Tetragonal Hf4Sn2SiGeO16 from first principles

Hf4Sn2SiGeO16 was modelled from Hf2SnSiO8 (I-4m2; itself made from HfSiO4 by substitution) by replacing 50% of the Si by Ge in an ordered pattern.

PBEsol: plane-wave DFT (our DFT code), gave the structure
HSE06@PBE: hybrid DFT (GPAW), at the PBEsol geometry
MACE-MPA-0: machine-learned potential, relaxed for itself

Computing times, on virtual CPUs of a shared Intel Xeon (Granite Rapids) server
Method | k-points | One run
PBEsol (our DFT code) | 4×3×3 | 3.5 min on 1 CPU
r2SCAN (our DFT code) | 4×3×3 | 73 s on 1 CPU
HSE06@PBE (GPAW) | 2×2×2 | not given
MACE-MPA-0 | n/a | under 1 s on 1 CPU
One run is the wall time to compute the 24-atom cell from scratch, at fixed geometry with those k-points, plus any analysis of its bands, orbitals and charges, which differs between methods.

A machine-learned potential finds that this structure, once disturbed, distorts and gains at least 5 meV per atom.

{"space_group": "P-4m2 (No. 115)", "abc_angstrom": [6.713, 6.713, 6.445], "angles": [90, 90, 90], "sites": [["O", "4k", 0.5, 0.3188, 0.1736], ["O", "4j", 0.1859, 0, 0.3069], ["O", "4j", 0, 0.3064, 0.0368], ["O", "4k", 0.1937, 0.5, 0.4751], ["Ge", "1d", 0, 0, 0.5], ["Si", "1b", 0.5, 0.5, 0], ["Sn", "2g", 0, 0.5, 0.2556], ["Hf", "1a", 0, 0, 0], ["Hf", "1c", 0.5, 0.5, 0.5], ["Hf", "2g", 0.5, 0, 0.2413]]}

Property | Method and value
Band gap (eV) | PBEsol gives 3.19, HSE06@PBE gives 4.98
Formation energy (eV/atom) | PBEsol gives −2.643, MACE-MPA-0 gives −2.765
Volume per atom (Å³) | PBEsol gives 12.10, MACE-MPA-0 gives 12.48
Harmonic-mean electron mass (m_e) | PBEsol gives 0.472

In PBEsol the gap is indirect; the valence edge is mainly O p; the conduction edge is mainly Sn s, O s and O p.

At 0 K, PBEsol finds it unstable, with imaginary vibration at the zone centre (down to 37i cm⁻¹).